Relaxed structures: Se

Biaxial strain was applied to pure Se in the (10-10) plane. Positive strain is tensile. The atoms and the rest of the lattice relaxed, so that the only stress is the imposed one.

Se (P3221), -1.6% biaxial strain in the (10-10) plane, relaxed in PBE+D3(BJ) (GPAW) (doubtful: the result may have an error that comes from the set-up or the analysis):
{"group": "C2", "cell": {"a": 7.156, "b": 3.977, "c": 5.051, "beta": 90.8}, "sites": [["Se", "2a", 0, 0.7455, 0], ["Se", "4c", 0.1243, 0.1272, 0.667]]}

Se (P3221), -0.8% biaxial strain in the (10-10) plane, relaxed in PBE+D3(BJ) (GPAW) (doubtful: the result may have an error that comes from the set-up or the analysis):
{"group": "C2", "cell": {"a": 7.075, "b": 4.009, "c": 5.092, "beta": 90.38}, "sites": [["Se", "2a", 0, 0.748, 0], ["Se", "4c", 0.1246, 0.126, 0.6668]]}

Se (P3221), +0.8% biaxial strain in the (10-10) plane, relaxed in PBE+D3(BJ) (GPAW) (doubtful: the result may have an error that comes from the set-up or the analysis):
{"group": "C2", "cell": {"a": 6.932, "b": 4.074, "c": 5.174, "beta": 90.35}, "sites": [["Se", "2a", 0, 0.2469, 0], ["Se", "4c", 0.1248, 0.8766, 0.3335]]}

Se (P3221), +1.6% biaxial strain in the (10-10) plane, relaxed in PBE+D3(BJ) (GPAW) (doubtful: the result may have an error that comes from the set-up or the analysis):
{"group": "C2", "cell": {"a": 6.867, "b": 4.106, "c": 5.215, "beta": 90.67}, "sites": [["Se", "2a", 0, 0.2442, 0], ["Se", "4c", 0.1249, 0.8779, 0.3336]]}

Se (P3221), +1.6% biaxial strain in the (10-10) plane, other dimensions held, relaxed in PBE+D3(BJ) (GPAW) (doubtful: the result may have an error that comes from the set-up or the analysis):
{"group": "C2", "cell": {"a": 7.0, "b": 4.106, "c": 5.215, "beta": 90.0}, "sites": [["Se", "2a", 0, 0.2421, 0], ["Se", "4c", 0.1229, 0.8789, 0.3329]]}
